Trigonal CaZn2AsSb from first principles

The starting structure is that of CaCd2Sb2 (P-3m1), with half of the Sb replaced by As and Cd replaced by Zn in one ordered arrangement.

VASP relaxed the cell in PBEsol, with PBE PAW potentials (Ca_sv, Zn, As, Sb), a 450 eV cutoff, Gaussian smearing of 0.1 eV. A copy was also relaxed with the machine-learned potential MACE-MPA-0.

Computing times, on virtual CPUs of a shared server
Method | k-points | One run
PBEsol (VASP) | 11×11×6 | 2 min on 1 CPU
r2SCAN (VASP) | 11×11×6 | 7.2 min on 2 CPUs
MACE-MPA-0 | n/a | under 1 s on 1 CPU
One run is the wall time to compute the 5-atom cell from scratch, at fixed geometry with those k-points, plus any analysis of its bands, orbitals and charges, which differs between methods.

The density of states is a broadened average over interpolated bands, and can be 20% or more from the value at the Fermi level itself.

Property | PBEsol | MACE-MPA-0
Formation energy (eV/atom) | −0.518 | −0.540
Volume per atom (Å³) | 22.58 | 23.88
Bulk modulus (GPa) | n/a | 48
Density of states at E_F (states/eV per atom) | 0.04 | n/a
Shear modulus (GPa) | n/a | 21
Debye temperature from elasticity (K) | n/a | 234
Highest phonon at Γ (cm⁻¹) | n/a | 175

It has no band gap in PBEsol.

At 0 K, local-orbital PBEsol in the program SIESTA finds no imaginary vibration at the zone centre.

data_CaZn2AsSb
_symmetry_space_group_name_H-M 'P3m1'
_symmetry_Int_Tables_number 156
_cell_length_a 4.27
_cell_length_b 4.27
_cell_length_c 7.15
_cell_angle_alpha 90
_cell_angle_beta 90
_cell_angle_gamma 120
loop_
_atom_site_label
_atom_site_fract_x
_atom_site_fract_y
_atom_site_fract_z
Ca1 0 0 0.0184
Zn1 0.3333 0.6667 0.6174
Zn2 0.6667 0.3333 0.3611
As1 0.3333 0.6667 0.2576
Sb1 0.6667 0.3333 0.7455